Relaxed structures: Mn3O4

A uniaxial stress strained Mn3O4 along [001]. Positive strain is tensile. The atoms and the rest of the lattice relaxed, so that the only stress is the imposed one.

Mn3O4 (Fdd2), spin-polarized, relaxed in PBEsol (Quantum ESPRESSO):
{"group": "Fdd2", "cell": {"a": 8.125, "b": 9.305, "c": 7.982}, "sites": [["Mn", "8a", 0, 0, 0.002], ["Mn", "16b", 0.1196, 0.1268, 0.6232], ["O", "16b", 0.1082, 0.1192, 0.3866], ["O", "16b", 0.1151, 0.3812, 0.1142]]}

Mn3O4 (Fdd2), -0.8% uniaxial strain along [001], spin-polarized, relaxed in PBEsol (Quantum ESPRESSO):
{"group": "Fdd2", "cell": {"a": 8.163, "b": 9.323, "c": 7.919}, "sites": [["Mn", "8a", 0, 0, 0.0023], ["Mn", "16b", 0.1196, 0.1267, 0.6232], ["O", "16b", 0.1072, 0.1189, 0.3851], ["O", "16b", 0.1141, 0.3814, 0.1157]]}

Mn3O4 (Fdd2), -1.6% uniaxial strain along [001], spin-polarized, relaxed in PBEsol (Quantum ESPRESSO):
{"group": "Fdd2", "cell": {"a": 8.2, "b": 9.338, "c": 7.855}, "sites": [["Mn", "8a", 0, 0, 0.0026], ["Mn", "16b", 0.1196, 0.1268, 0.6231], ["O", "16b", 0.1062, 0.1185, 0.3834], ["O", "16b", 0.1132, 0.3817, 0.1173]]}

Mn3O4 (Fdd2), -2.4% uniaxial strain along [001], spin-polarized, relaxed in PBEsol (Quantum ESPRESSO):
{"group": "Fdd2", "cell": {"a": 8.239, "b": 9.353, "c": 7.792}, "sites": [["Mn", "8a", 0, 0, 0.0029], ["Mn", "16b", 0.1196, 0.1268, 0.623], ["O", "16b", 0.1052, 0.1181, 0.3817], ["O", "16b", 0.1122, 0.382, 0.1188]]}

Mn3O4 (Fdd2), -2.4% uniaxial strain along [001], other dimensions held, spin-polarized, relaxed in PBEsol (Quantum ESPRESSO):
{"group": "Fdd2", "cell": {"a": 8.124, "b": 9.305, "c": 7.792}, "sites": [["Mn", "8a", 0, 0, 0.0032], ["Mn", "16b", 0.1188, 0.1271, 0.623], ["O", "16b", 0.1069, 0.1169, 0.3822], ["O", "16b", 0.1152, 0.3837, 0.1184]]}
